Computed properties of Ti4ZrC2Se (P-6m2)

This crystal was modelled from Ti4SnC2Se (P-6m2) by replacing Sn by Zr.

Method
Structure relaxed by r2SCAN in the program VASP. Relaxed separately: PBEsol (GPAW) and the machine-learned potential PET-MAD-S 1.6.

Computing times, on virtual CPUs of a shared Intel Xeon server
Method | k-points | One run
r2SCAN (VASP) | 13×13×3 | not given
r2SCAN (GPAW) | 13×13×3 | 2.1 min on 8 CPUs
PBEsol (GPAW) | 13×13×3 | 1.9 min on 2 CPUs
v2-sregTM (VASP) | 13×13×3 | not given
PET-MAD-S 1.6 | n/a | under 1 s on 1 CPU
One run is the wall time to compute the 8-atom cell from scratch, at fixed geometry with those k-points, plus any analysis of its bands, orbitals and charges, which differs between methods.

The formation energy's elemental references include diamond-cubic C. The density of states is a broadened average over interpolated bands, and can be 20% or more from the value at the Fermi level itself.

Structure
data_Ti4ZrC2Se
_symmetry_space_group_name_H-M 'P-6m2'
_symmetry_Int_Tables_number 187
_cell_length_a 3.172
_cell_length_b 3.172
_cell_length_c 13.403
_cell_angle_alpha 90
_cell_angle_beta 90
_cell_angle_gamma 120
loop_
_atom_site_label
_atom_site_fract_x
_atom_site_fract_y
_atom_site_fract_z
C1 0.3333 0.6667 0.2791
Ti1 0.6667 0.3333 0.3622
Ti2 0 0 0.1937
Se1 0 0 0.5
Zr1 0.6667 0.3333 0

Stability
At 0 K, PET-MAD-S 1.6 finds no imaginary vibration in a supercell of 32 atoms.

Properties
Property | Method and value
Formation energy (eV/atom) | r2SCAN gives −0.881, PBEsol gives −0.816, PET-MAD-S 1.6 gives −0.872
Volume per atom (Å³) | r2SCAN gives 14.60, PBEsol gives 14.14, PET-MAD-S 1.6 gives 14.67
Bulk modulus (GPa) | PET-MAD-S 1.6 gives 128
Density of states at E_F (states/eV per atom) | r2SCAN gives 0.38, PBEsol gives 0.41

It has no band gap in r2SCAN, and the states at the Fermi level are mainly Ti d.